Trigonal PbZnTiS4 from first principles

This crystal was derived from PbZnGeS4 (R3m; itself made from ZnIn2S4 by substitution) by replacing Ge by Ti.

Method
Structure relaxed by PBE+D3(BJ) in the program VASP.

Computing times, on virtual CPUs of a shared server
Method | k-points | One run
PBE+D3(BJ) (VASP) | 12×12×12 | 4.7 min on 16 CPUs
One run is the wall time to compute the 7-atom cell from scratch, at fixed geometry with those k-points, plus any analysis of its bands, orbitals and charges, which differs between methods.

A machine-learned potential finds that this structure, once disturbed, distorts and gains at least 16 meV per atom. The density of states is a broadened average over interpolated bands, and can be 20% or more from the value at the Fermi level itself. The formation energy's elemental references include the S8 molecule. The spins were started parallel, and another order may lie lower.

Structure
data_PbZnTiS4
_symmetry_space_group_name_H-M 'R3m'
_symmetry_Int_Tables_number 160
_cell_length_a 3.619
_cell_length_b 3.619
_cell_length_c 41.214
_cell_angle_alpha 90
_cell_angle_beta 90
_cell_angle_gamma 120
loop_
_atom_site_label
_atom_site_fract_x
_atom_site_fract_y
_atom_site_fract_z
S1 0 0 0.9542
S2 0 0 0.6896
S3 0 0 0.542
S4 0 0 0.144
Zn1 0 0 0.601
Ti1 0 0 0.8423
Pb1 0 0 0.0616

Properties
Formation energy (eV/atom): PBE+D3(BJ) gives −0.807
Spin moment per atom (μB): PBE+D3(BJ) gives 0.02
Volume per atom (Å³): PBE+D3(BJ) gives 22.27
Density of states at E_F (states/eV per atom): PBE+D3(BJ) gives 0.47

It has no band gap in PBE+D3(BJ), and the states at the Fermi level are mainly Ti d and S p.